Monoclinic Ti10PbSi from first principles

Ti10PbSi was built from Ti5Si (Cmmm) by replacing 50% of the Si by Pb in an ordered pattern.

r2SCAN: meta-GGA DFT (our DFT code), gave the structure
HSE06: hybrid DFT (our DFT code), relaxed for itself
PBEsol: plane-wave DFT (our DFT code), relaxed for itself

Computing times, on virtual CPUs of a shared AMD EPYC server
Method | k-points | One run
r2SCAN (our DFT code) | 6×6×5 | 88 s on 1 CPU
PBEsol (our DFT code) | 6×6×5 | 54 s on 1 CPU
r2SCAN+SOC (our DFT code) | 6×6×5 | 2 min on 2 CPUs
HISS (our DFT code) | 6×6×5 | 85 s on 8 CPUs
HSE06 (our DFT code) | 6×6×5 | 63 s on 8 CPUs
One run is the wall time to compute the 12-atom cell from scratch, at fixed geometry with those k-points, plus any analysis of its bands, orbitals and charges, which differs between methods.

HSE06 tends to make a metal's bands too wide and its moments too large, so a GGA is often nearer to measurement. The density of states is a broadened average over interpolated bands, and can be 20% or more from the value at the Fermi level itself.

The crystal is monoclinic, C2/m (No. 12), with a = 8.040 Å, b = 7.849 Å, c = 6.836 Å, β = 107.1°. Its sites are Pb 2a (0, 0, 0); Si 2b (0, 1/2, 0); Ti 4e (1/4, 1/4, 0), 8j (0.084, 0.261, 0.334), 4i (0.164, 0, 0.656), 4i (0.336, 0, 0.343).

At 0 K, r2SCAN finds no imaginary vibration at the zone centre. Its r2SCAN energy of mixing from Ti5Si and Ti5Pb in the Cmmm structure is +25 meV/atom.

Property | Method and value
Formation energy (eV/atom) | r2SCAN gives −0.162, HSE06 gives −0.149, PBEsol gives −0.167
Volume per atom (Å³) | r2SCAN gives 17.18, HSE06 gives 17.09, PBEsol gives 16.64
Bulk modulus (GPa) | PBEsol gives 121
Density of states within 0.4 eV of E_F (states/eV per atom) | r2SCAN gives 1.14, HSE06 gives 0.70, PBEsol gives 1.32
Shear modulus (GPa) | PBEsol gives 34
Debye temperature from elasticity (K) | PBEsol gives 314

It has no band gap in r2SCAN, and the states at the Fermi level are mainly Ti d. It has none in HISS or HSE06 either. GAM in the program VASP has no result, as it relaxes the crystal to another structure.